Sc4HfTiNb2Ge4 (I-42m)

Sc4HfTiNb2Ge4 was derived from Sc2TiNbGe2 (P-4m2) by replacing 50% of the Ti by Hf in an ordered pattern.

How was it computed?
We optimised the atoms and lattice with plane-wave r2SCAN in VASP, keeping the symmetry. For comparison we relaxed it with PBEsol (VASP) and the machine-learned potential MACE-MPA-0.

Computing times, on virtual CPUs of a shared Intel Xeon server
Method | k-points | One run
r2SCAN (VASP) | 6×6×6 | 3.2 min on 6 CPUs
PBEsol (VASP) | 6×6×6 | 4.5 min on 2 CPUs
MS1 (VASP) | 6×6×6 | 6.6 min on 4 CPUs
MS2 (VASP) | 6×6×6 | 7.6 min on 4 CPUs
MACE-MPA-0 | n/a | under 1 s on 1 CPU
One run is the wall time to compute the 12-atom cell from scratch, at fixed geometry with those k-points, plus any analysis of its bands, orbitals and charges, which differs between methods.

The density of states is a broadened average over interpolated bands, and can be 20% or more from the value at the Fermi level itself. The k-mesh alone can make changes of about 3% in the density of states, so its trend here is hardly resolved.

Where are the atoms?
{"space_group": "I-42m (No. 121)", "abc_angstrom": [5.59, 5.59, 14.791], "angles": [90, 90, 90], "sites": [["Sc", "8i", 0.2502, 0.2502, 0.1733], ["Hf", "2a", 0, 0, 0], ["Ti", "2b", 0, 0, 0.5], ["Ge", "8i", 0.2462, 0.2462, 0.3661], ["Nb", "4c", 0, 0.5, 0]]}

What does the calculation predict?
Property | Method and value
Formation energy (eV/atom) | r2SCAN gives −0.749, PBEsol gives −0.712, MACE-MPA-0 gives −0.669
Volume per atom (Å³) | r2SCAN gives 19.26, PBEsol gives 18.70, MACE-MPA-0 gives 19.12
Bulk modulus (GPa) | MACE-MPA-0 gives 104
Density of states within 0.4 eV of E_F (states/eV per atom) | r2SCAN gives 0.67, PBEsol gives 0.77

It has no band gap in r2SCAN, and the states at the Fermi level are mainly Sc d and Nb d.

What is known of its stability?
At 0 K, MACE-MPA-0 finds no imaginary vibration in a supercell of 48 atoms. Its r2SCAN energy of mixing from Sc2TiNbGe2 and Sc2HfNbGe2 in the P-4m2 structure is +5 meV/atom.